Computed properties of SnC2Si13 (P-42m)

This crystal was built from SnGe2Si13 (P-42m; itself made from GeSi7 by substitution) by replacing Ge by C.

Method
We optimised the atoms and lattice with plane-wave r2SCAN in VASP, keeping the symmetry. For comparison we relaxed it with PBEsol (VASP).

Computing times, on virtual CPUs of a shared AMD EPYC server
Method | k-points | One run
r2SCAN (VASP) | 6×6×3 | 5.2 min on 2 CPUs
PBEsol (VASP) | 6×6×3 | 3.8 min on 1 CPU
HSE06 (VASP) | 6×6×4 | 25 min on 16 CPUs
One run is the wall time to compute the 16-atom cell from scratch, at fixed geometry with those k-points, plus any analysis of its bands, orbitals and charges, which differs between methods. HSE06 (VASP) takes its exact exchange from every second k-point along each axis.

The formation energy's elemental references include diamond-cubic C. The hardness isn't simulated, but is estimated as 0.151 times the shear modulus, by Teter's empirical rule. In tests on known covalent crystals, that was typically within 20% of the measured hardness, and at times 50% off. It leaves out the hardening of real samples by alloying, dopants and other defects.

Properties
Method | Formation energy (eV/atom) | Volume per atom (Å³) | Bulk modulus (GPa) | Vickers hardness estimate (GPa)
r2SCAN | 0.242 | 17.95 | 107 | 11.2
PBEsol | 0.230 | 17.84 | 103 | 9.2

It has no band gap in r2SCAN, and the states at the Fermi level are mainly Si p. It has none in HSE06 either. The machine-learned potential MACE-MPA-0 disagrees on the Vickers hardness estimate, giving 4.8 GPa. The tight-binding model GFN1-xTB disagrees on the volume per atom, giving 19.30 Å³.

Stability
At 0 K, PBEsol finds no imaginary vibration at the zone centre. In r2SCAN it is unstable against its elements.

Structure
The crystal is tetragonal, P-42m (No. 111), with a = 5.254 Å, c = 10.405 Å. Its sites are Si 4n (0.210, 0.210, 0.1193), 4m (0, 1/2, 0.2531), 4n (0.228, 0.228, 0.6109), 1b (1/2, 1/2, 1/2); C 1a (0, 0, 0), 1c (0, 0, 1/2); Sn 1d (1/2, 1/2, 0).